Relaxed structures: MgHg2ZnO4

Hydrostatic pressure was applied to MgHg2ZnO4. The atoms and the lattice relaxed at each pressure.

MgHg2ZnO4 (Pmmm), unstable to distortion according to a learned potential, relaxed in BLYP (SIESTA):
{"group": "Pmmm", "cell": {"a": 3.377, "b": 4.721, "c": 6.721}, "sites": [["Hg", "2q", 0, 0, 0.2496], ["Mg", "1f", 0.5, 0.5, 0], ["O", "1b", 0.5, 0, 0], ["O", "1d", 0.5, 0, 0.5], ["O", "2r", 0, 0.5, 0.2459], ["Zn", "1h", 0.5, 0.5, 0.5]]}

MgHg2ZnO4 (Pmmm), at 4 GPa, relaxed in r2SCAN (VASP):
{"group": "Pmmm", "cell": {"a": 3.27, "b": 4.583, "c": 6.524}, "sites": [["Hg", "2q", 0, 0, 0.2503], ["Mg", "1f", 0.5, 0.5, 0], ["O", "1b", 0.5, 0, 0], ["O", "1d", 0.5, 0, 0.5], ["O", "2r", 0, 0.5, 0.246], ["Zn", "1h", 0.5, 0.5, 0.5]]}

MgHg2ZnO4 (Pmmm), at 4 GPa, relaxed in PBE (VASP):
{"group": "Pmmm", "cell": {"a": 3.309, "b": 4.616, "c": 6.598}, "sites": [["Hg", "2q", 0, 0, 0.2501], ["Mg", "1f", 0.5, 0.5, 0], ["O", "1b", 0.5, 0, 0], ["O", "1d", 0.5, 0, 0.5], ["O", "2r", 0, 0.5, 0.2445], ["Zn", "1h", 0.5, 0.5, 0.5]]}

MgHg2ZnO4 (Pmmm), at 4 GPa, relaxed in BLYP (SIESTA):
{"group": "Pmmm", "cell": {"a": 3.34, "b": 4.674, "c": 6.641}, "sites": [["Hg", "2q", 0, 0, 0.2496], ["Mg", "1f", 0.5, 0.5, 0], ["O", "1b", 0.5, 0, 0], ["O", "1d", 0.5, 0, 0.5], ["O", "2r", 0, 0.5, 0.2458], ["Zn", "1h", 0.5, 0.5, 0.5]]}

MgHg2ZnO4 (Pmmm), at 8 GPa, relaxed in r2SCAN (VASP):
{"group": "Pmmm", "cell": {"a": 3.246, "b": 4.548, "c": 6.475}, "sites": [["Hg", "2q", 0, 0, 0.2503], ["Mg", "1f", 0.5, 0.5, 0], ["O", "1b", 0.5, 0, 0], ["O", "1d", 0.5, 0, 0.5], ["O", "2r", 0, 0.5, 0.2458], ["Zn", "1h", 0.5, 0.5, 0.5]]}

MgHg2ZnO4 (Pmmm), at 8 GPa, relaxed in PBE (VASP):
{"group": "Pmmm", "cell": {"a": 3.279, "b": 4.583, "c": 6.539}, "sites": [["Hg", "2q", 0, 0, 0.25], ["Mg", "1f", 0.5, 0.5, 0], ["O", "1b", 0.5, 0, 0], ["O", "1d", 0.5, 0, 0.5], ["O", "2r", 0, 0.5, 0.2444], ["Zn", "1h", 0.5, 0.5, 0.5]]}

MgHg2ZnO4 (Pmmm), at 8 GPa, relaxed in BLYP (SIESTA):
{"group": "Pmmm", "cell": {"a": 3.306, "b": 4.638, "c": 6.578}, "sites": [["Hg", "2q", 0, 0, 0.2496], ["Mg", "1f", 0.5, 0.5, 0], ["O", "1b", 0.5, 0, 0], ["O", "1d", 0.5, 0, 0.5], ["O", "2r", 0, 0.5, 0.2456], ["Zn", "1h", 0.5, 0.5, 0.5]]}

MgHg2ZnO4 (Pmmm), at 16 GPa, relaxed in r2SCAN (VASP):
{"group": "Pmmm", "cell": {"a": 3.203, "b": 4.491, "c": 6.39}, "sites": [["Hg", "2q", 0, 0, 0.2502], ["Mg", "1f", 0.5, 0.5, 0], ["O", "1b", 0.5, 0, 0], ["O", "1d", 0.5, 0, 0.5], ["O", "2r", 0, 0.5, 0.2452], ["Zn", "1h", 0.5, 0.5, 0.5]]}

MgHg2ZnO4 (Pmmm), at 16 GPa, relaxed in PBE (VASP):
{"group": "Pmmm", "cell": {"a": 3.23, "b": 4.522, "c": 6.44}, "sites": [["Hg", "2q", 0, 0, 0.25], ["Mg", "1f", 0.5, 0.5, 0], ["O", "1b", 0.5, 0, 0], ["O", "1d", 0.5, 0, 0.5], ["O", "2r", 0, 0.5, 0.244], ["Zn", "1h", 0.5, 0.5, 0.5]]}

MgHg2ZnO4 (Pmmm), at 16 GPa, relaxed in BLYP (SIESTA):
{"group": "Pmmm", "cell": {"a": 3.253, "b": 4.567, "c": 6.474}, "sites": [["Hg", "2q", 0, 0, 0.2497], ["Mg", "1f", 0.5, 0.5, 0], ["O", "1b", 0.5, 0, 0], ["O", "1d", 0.5, 0, 0.5], ["O", "2r", 0, 0.5, 0.2454], ["Zn", "1h", 0.5, 0.5, 0.5]]}
